Relaxed structures: Al5BN3As3

In Al5BN3As3, one N atom in 12 (site 1 of 3) was replaced by C, O or P. All runs used one cell of 48 atoms, in which the atoms and the lattice relaxed.

Al5BN3As3 (P3m1), relaxed in r2SCAN+rVV10:
{"group": "P3m1", "cell": {"a": 3.414, "c": 17.317}, "sites": [["Al", "1a", 0, 0, 0.1635], ["Al", "1a", 0, 0, 0.4712], ["Al", "1a", 0, 0, 0.8179], ["Al", "1c", "2/3", "1/3", 0.0264], ["Al", "1c", "2/3", "1/3", 0.6805], ["As", "1a", 0, 0, 0.3063], ["As", "1a", 0, 0, 0.6121], ["As", "1a", 0, 0, 0.9584], ["B", "1c", "2/3", "1/3", 0.3537], ["N", "1c", "2/3", "1/3", 0.1356], ["N", "1c", "2/3", "1/3", 0.4446], ["N", "1c", "2/3", "1/3", 0.7898]]}

C substituting for N (site 1 of 3) in Al5BN3As3 (P3m1), 1 in 12, relaxed in r2SCAN:
{"group": "P3m1", "cell": {"a": 6.806, "c": 17.472}, "sites": [["Al", "1a", 0, 0, 0.0272], ["Al", "1a", 0, 0, 0.6807], ["Al", "1c", "2/3", "1/3", 0.1637], ["Al", "1c", "2/3", "1/3", 0.4703], ["Al", "1c", "2/3", "1/3", 0.8187], ["Al", "3d", 0.0001, 0.5001, 0.6807], ["Al", "3d", 0.0029, 0.5015, 0.0278], ["Al", "3d", 0.1653, 0.3305, 0.1644], ["Al", "3d", 0.1665, 0.333, 0.469], ["Al", "3d", 0.1669, 0.3339, 0.8178], ["As", "1c", "2/3", "1/3", 0.307], ["As", "1c", "2/3", "1/3", 0.6114], ["As", "1c", "2/3", "1/3", 0.9591], ["As", "3d", 0.1666, 0.3332, 0.956], ["As", "3d", 0.1666, 0.3333, 0.611], ["As", "3d", 0.1676, 0.3352, 0.3077], ["B", "1a", 0, 0, 0.3537], ["B", "3d", 0.0005, 0.5003, 0.3548], ["C", "1a", 0, 0, 0.1373], ["N", "1a", 0, 0, 0.4449], ["N", "1a", 0, 0, 0.7888], ["N", "3d", 0.0013, 0.5007, 0.1356], ["N", "3d", 0.5004, 0.0008, 0.7887], ["N", "3d", 0.5006, 0.0013, 0.4456]]}

C substituting for N (site 1 of 3) in Al5BN3As3 (P3m1), 1 in 12, relaxed in PBEsol:
{"group": "P3m1", "cell": {"a": 6.78, "c": 17.534}, "sites": [["Al", "1a", 0, 0, 0.0282], ["Al", "1a", 0, 0, 0.681], ["Al", "1c", "2/3", "1/3", 0.1642], ["Al", "1c", "2/3", "1/3", 0.4698], ["Al", "1c", "2/3", "1/3", 0.818], ["Al", "3d", 0.0003, 0.5001, 0.681], ["Al", "3d", 0.0037, 0.5018, 0.0291], ["Al", "3d", 0.1656, 0.3312, 0.1649], ["Al", "3d", 0.1665, 0.333, 0.4684], ["Al", "3d", 0.1669, 0.3338, 0.8169], ["As", "1c", "2/3", "1/3", 0.3072], ["As", "1c", "2/3", "1/3", 0.6105], ["As", "1c", "2/3", "1/3", 0.9591], ["As", "3d", 0.1666, 0.3332, 0.6099], ["As", "3d", 0.1667, 0.3333, 0.9554], ["As", "3d", 0.1676, 0.3352, 0.3077], ["B", "1a", 0, 0, 0.3535], ["B", "3d", 0.0004, 0.5002, 0.3547], ["C", "1a", 0, 0, 0.1381], ["N", "1a", 0, 0, 0.4441], ["N", "1a", 0, 0, 0.7891], ["N", "3d", 0.0015, 0.5008, 0.1368], ["N", "3d", 0.5004, 0.0008, 0.7891], ["N", "3d", 0.5006, 0.0013, 0.445]]}

C substituting for N (site 1 of 3) in Al5BN3As3 (P3m1), 1 in 12, relaxed in r2SCAN+rVV10:
{"group": "P3m1", "cell": {"a": 6.793, "c": 17.448}, "sites": [["Al", "1a", 0, 0, 0.0273], ["Al", "1a", 0, 0, 0.6806], ["Al", "1c", "2/3", "1/3", 0.1638], ["Al", "1c", "2/3", "1/3", 0.4705], ["Al", "1c", "2/3", "1/3", 0.8186], ["Al", "3d", 0.0001, 0.5, 0.6806], ["Al", "3d", 0.003, 0.5015, 0.0279], ["Al", "3d", 0.1653, 0.3307, 0.1645], ["Al", "3d", 0.1665, 0.333, 0.4691], ["Al", "3d", 0.1669, 0.3339, 0.8177], ["As", "1c", "2/3", "1/3", 0.307], ["As", "1c", "2/3", "1/3", 0.6113], ["As", "1c", "2/3", "1/3", 0.959], ["As", "3d", 0.1666, 0.3332, 0.9558], ["As", "3d", 0.1666, 0.3333, 0.6108], ["As", "3d", 0.1676, 0.3353, 0.3076], ["B", "1a", 0, 0, 0.3537], ["B", "3d", 0.0005, 0.5002, 0.3548], ["C", "1a", 0, 0, 0.1374], ["N", "1a", 0, 0, 0.4449], ["N", "1a", 0, 0, 0.7888], ["N", "3d", 0.0014, 0.5007, 0.1357], ["N", "3d", 0.5004, 0.0008, 0.7888], ["N", "3d", 0.5006, 0.0013, 0.4457]]}

O substituting for N (site 1 of 3) in Al5BN3As3 (P3m1), 1 in 12, relaxed in r2SCAN:
{"group": "P3m1", "cell": {"a": 6.882, "c": 17.273}, "sites": [["Al", "1a", 0, 0, 0.0271], ["Al", "1a", 0, 0, 0.68], ["Al", "1c", "2/3", "1/3", 0.1635], ["Al", "1c", "2/3", "1/3", 0.4715], ["Al", "1c", "2/3", "1/3", 0.8176], ["Al", "3d", 0.1667, 0.3334, 0.8177], ["Al", "3d", 0.1667, 0.3335, 0.4716], ["Al", "3d", 0.1735, 0.3469, 0.1632], ["Al", "3d", 0.5, 0, 0.0258], ["Al", "3d", 0.5002, 0.0004, 0.68], ["As", "1c", "2/3", "1/3", 0.3064], ["As", "1c", "2/3", "1/3", 0.6125], ["As", "1c", "2/3", "1/3", 0.9591], ["As", "3d", 0.1662, 0.3324, 0.9594], ["As", "3d", 0.1667, 0.3333, 0.3061], ["As", "3d", 0.1667, 0.3334, 0.6128], ["B", "1a", 0, 0, 0.3534], ["B", "3d", 0.5001, 0.0002, 0.3537], ["N", "1a", 0, 0, 0.4441], ["N", "1a", 0, 0, 0.7897], ["N", "3d", 0.0001, 0.5001, 0.4444], ["N", "3d", 0.001, 0.5005, 0.1356], ["N", "3d", 0.5002, 0.0005, 0.7897], ["O", "1a", 0, 0, 0.1355]]}

O substituting for N (site 1 of 3) in Al5BN3As3 (P3m1), 1 in 12, relaxed in PBEsol:
{"group": "P3m1", "cell": {"a": 6.812, "c": 17.479}, "sites": [["Al", "1a", 0, 0, 0.0319], ["Al", "1a", 0, 0, 0.6812], ["Al", "1c", "2/3", "1/3", 0.164], ["Al", "1c", "2/3", "1/3", 0.4692], ["Al", "1c", "2/3", "1/3", 0.8168], ["Al", "3d", 0.0013, 0.5006, 0.0286], ["Al", "3d", 0.1667, 0.3334, 0.4692], ["Al", "3d", 0.1669, 0.3337, 0.8169], ["Al", "3d", 0.1732, 0.3464, 0.1649], ["Al", "3d", 0.5002, 0.0003, 0.681], ["As", "1c", "2/3", "1/3", 0.3065], ["As", "1c", "2/3", "1/3", 0.6101], ["As", "1c", "2/3", "1/3", 0.9583], ["As", "3d", 0.1652, 0.3305, 0.958], ["As", "3d", 0.1666, 0.3333, 0.6103], ["As", "3d", 0.167, 0.3339, 0.3065], ["B", "1a", 0, 0, 0.3529], ["B", "3d", 0.5001, 0.0002, 0.3534], ["N", "1a", 0, 0, 0.443], ["N", "1a", 0, 0, 0.7896], ["N", "3d", 0.0003, 0.5001, 0.1371], ["N", "3d", 0.5001, 0.0001, 0.4434], ["N", "3d", 0.5004, 0.0007, 0.7895], ["O", "1a", 0, 0, 0.1397]]}

O substituting for N (site 1 of 3) in Al5BN3As3 (P3m1), 1 in 12, relaxed in r2SCAN+rVV10:
{"group": "P3m1", "cell": {"a": 6.861, "c": 17.268}, "sites": [["Al", "1a", 0, 0, 0.0277], ["Al", "1a", 0, 0, 0.6802], ["Al", "1c", "2/3", "1/3", 0.1635], ["Al", "1c", "2/3", "1/3", 0.4713], ["Al", "1c", "2/3", "1/3", 0.8177], ["Al", "3d", 0.0001, 0.5001, 0.026], ["Al", "3d", 0.1667, 0.3334, 0.8178], ["Al", "3d", 0.1667, 0.3335, 0.4714], ["Al", "3d", 0.1732, 0.3464, 0.1633], ["Al", "3d", 0.5002, 0.0004, 0.6801], ["As", "1c", "2/3", "1/3", 0.3062], ["As", "1c", "2/3", "1/3", 0.6121], ["As", "1c", "2/3", "1/3", 0.9589], ["As", "3d", 0.166, 0.3321, 0.9592], ["As", "3d", 0.1667, 0.3334, 0.306], ["As", "3d", 0.1667, 0.3334, 0.6124], ["B", "1a", 0, 0, 0.3532], ["B", "3d", 0.5001, 0.0002, 0.3536], ["N", "1a", 0, 0, 0.4441], ["N", "1a", 0, 0, 0.7898], ["N", "3d", 0.0001, 0.5, 0.4444], ["N", "3d", 0.0008, 0.5004, 0.1358], ["N", "3d", 0.5003, 0.0005, 0.7897], ["O", "1a", 0, 0, 0.1362]]}

P substituting for N (site 1 of 3) in Al5BN3As3 (P3m1), 1 in 12, relaxed in r2SCAN:
{"group": "P3m1", "cell": {"a": 6.918, "c": 17.458}, "sites": [["Al", "1a", 0, 0, 0.0047], ["Al", "1a", 0, 0, 0.6794], ["Al", "1c", "2/3", "1/3", 0.1637], ["Al", "1c", "2/3", "1/3", 0.473], ["Al", "1c", "2/3", "1/3", 0.8172], ["Al", "3d", 0.0023, 0.5012, 0.0263], ["Al", "3d", 0.1667, 0.3333, 0.4723], ["Al", "3d", 0.1677, 0.3353, 0.8147], ["Al", "3d", 0.1869, 0.3738, 0.1692], ["Al", "3d", 0.5006, 0.0013, 0.6788], ["As", "1c", "2/3", "1/3", 0.3086], ["As", "1c", "2/3", "1/3", 0.6123], ["As", "1c", "2/3", "1/3", 0.9612], ["As", "3d", 0.1666, 0.3331, 0.6128], ["As", "3d", 0.1688, 0.3376, 0.3105], ["As", "3d", 0.174, 0.3479, 0.9528], ["B", "1a", 0, 0, 0.3552], ["B", "3d", 0.0003, 0.5002, 0.3577], ["N", "1a", 0, 0, 0.4452], ["N", "1a", 0, 0, 0.7879], ["N", "3d", 0.0056, 0.5028, 0.1355], ["N", "3d", 0.5009, 0.0019, 0.4474], ["N", "3d", 0.501, 0.002, 0.7871], ["P", "1a", 0, 0, 0.1357]]}

P substituting for N (site 1 of 3) in Al5BN3As3 (P3m1), 1 in 12, relaxed in PBEsol:
{"group": "P3m1", "cell": {"a": 6.867, "c": 17.603}, "sites": [["Al", "1a", 0, 0, 0.0067], ["Al", "1a", 0, 0, 0.6808], ["Al", "1c", "2/3", "1/3", 0.1643], ["Al", "1c", "2/3", "1/3", 0.4713], ["Al", "1c", "2/3", "1/3", 0.816], ["Al", "3d", 0.0005, 0.5003, 0.0289], ["Al", "3d", 0.1666, 0.3332, 0.4704], ["Al", "3d", 0.1674, 0.3348, 0.814], ["Al", "3d", 0.1886, 0.3771, 0.1705], ["Al", "3d", 0.5003, 0.0006, 0.68], ["As", "1c", "2/3", "1/3", 0.3088], ["As", "1c", "2/3", "1/3", 0.6108], ["As", "1c", "2/3", "1/3", 0.9594], ["As", "3d", 0.1664, 0.3328, 0.611], ["As", "3d", 0.1687, 0.3374, 0.3107], ["As", "3d", 0.1754, 0.3508, 0.9523], ["B", "1a", 0, 0, 0.3547], ["B", "3d", 0.5001, 0.0002, 0.3573], ["N", "1a", 0, 0, 0.4443], ["N", "1a", 0, 0, 0.7885], ["N", "3d", 0.0008, 0.5004, 0.1368], ["N", "3d", 0.5009, 0.0018, 0.7875], ["N", "3d", 0.501, 0.0019, 0.4465], ["P", "1a", 0, 0, 0.1367]]}

P substituting for N (site 1 of 3) in Al5BN3As3 (P3m1), 1 in 12, relaxed in r2SCAN+rVV10:
{"group": "P3m1", "cell": {"a": 6.902, "c": 17.441}, "sites": [["Al", "1a", 0, 0, 0.0047], ["Al", "1a", 0, 0, 0.6795], ["Al", "1c", "2/3", "1/3", 0.1637], ["Al", "1c", "2/3", "1/3", 0.473], ["Al", "1c", "2/3", "1/3", 0.8173], ["Al", "3d", 0.0024, 0.5012, 0.0265], ["Al", "3d", 0.1667, 0.3333, 0.4723], ["Al", "3d", 0.1676, 0.3353, 0.8147], ["Al", "3d", 0.187, 0.374, 0.1694], ["Al", "3d", 0.5007, 0.0014, 0.6789], ["As", "1c", "2/3", "1/3", 0.3085], ["As", "1c", "2/3", "1/3", 0.6121], ["As", "1c", "2/3", "1/3", 0.9611], ["As", "3d", 0.1666, 0.3332, 0.6127], ["As", "3d", 0.1687, 0.3375, 0.3105], ["As", "3d", 0.1741, 0.3482, 0.9526], ["B", "1a", 0, 0, 0.3551], ["B", "3d", 0.0003, 0.5001, 0.3576], ["N", "1a", 0, 0, 0.4452], ["N", "1a", 0, 0, 0.788], ["N", "3d", 0.0051, 0.5025, 0.1357], ["N", "3d", 0.5009, 0.0018, 0.4474], ["N", "3d", 0.5011, 0.0021, 0.7872], ["P", "1a", 0, 0, 0.1357]]}
